Crystal record: Lu2RhNi (P4/mmm)

This crystal was built from Sc2RhPd (P4/mmm) by replacing Pd by Ni, then replacing Sc by Lu.

How was it computed?
Structure relaxed by PBEsol in our DFT code. Relaxed separately: the hybrid HSE06 (our DFT code), the machine-learned potential PET-OMat-S and r2SCAN (our DFT code).

Computing times, on virtual CPUs of a shared AMD EPYC server
Method | k-points | One run
PBEsol (our DFT code) | 13×13×6 | 29 s on 1 CPU
r2SCAN (our DFT code) | 13×13×6 | 27 s on 1 CPU
MS-PBEl (VASP) | 13×13×6 | not given
HSE06 (our DFT code) | 11×11×5 | 41 s on 6 CPUs
PET-OMat-S | n/a | under 1 s on 1 CPU
PBEsol+DMFT (w2dynamics) | 16×16×8 | not given
One run is the wall time to compute the 4-atom cell from scratch, at fixed geometry with those k-points, plus any analysis of its bands, orbitals and charges, which differs between methods. DMFT's k-points and times are for primitive cells, which can have fewer atoms, and one run covers its bands and all the iterations of its loop.

The properties listed below are for a state with no moment on Ni. The Fermi velocity is from interpolated bands, which at times puts it 10 to 20% too low. HSE06 tends to make a metal's bands too wide and its moments too large, so a GGA is often nearer to measurement. The density of states is a broadened average over interpolated bands, and can be 20% or more from the value at the Fermi level itself.

Where are the atoms?
The crystal is tetragonal (P4/mmm). Its primitive cell in extended XYZ format, in Å:
4
Lattice="3.2569 0 0 0 3.2569 0 0 0 6.6661" pbc="T T T"
Lu 0 0 1.691
Lu 0 0 4.975
Rh 1.628 1.628 0
Ni 1.628 1.628 3.333

What does the calculation predict?
Property | PBEsol | HSE06 | PET-OMat-S | r2SCAN
Formation energy (eV/atom) | −0.671 | −0.787 | −0.732 | −0.723
Volume per atom (Å³) | 17.68 | 18.38 | 18.37 | 18.08
Bulk modulus (GPa) | 120 | 111 | 106 | 116
Density of states at E_F (states/eV per atom) | 0.48 | 0.37 | n/a | 0.45
Shear modulus (GPa) | 49 | 46 | 45 | 48
Debye temperature from elasticity (K) | 258 | 251 | 250 | 258
Highest phonon at Γ (cm⁻¹) | 151 | 156 | 154 | 151
Mean Fermi velocity (10⁵ m/s) | 5.5 | 7.0 | n/a | 5.8

It has no band gap in PBEsol, and the states at the Fermi level are mainly Lu d and Ni d. It has none in HSE06 either. With 17×17×9 k-points in place of 13×13×6, PBEsol gives a density of states at E_F of 0.52 states/eV per atom. Dynamical mean-field theory (PBEsol+DMFT in w2dynamics; U = 8.5 eV and J = 0.93 eV on Ni d; U = 4.5 eV and J = 0.67 eV on Rh d; no 4f states) describes the paramagnet at 600 K. Such results depend on U and J. The paramagnet is a Fermi liquid. It has a mass enhancement of 1.1 and no large unscreened d moment.

What is known of its stability?
At 0 K, PBEsol finds no imaginary vibration at the zone centre.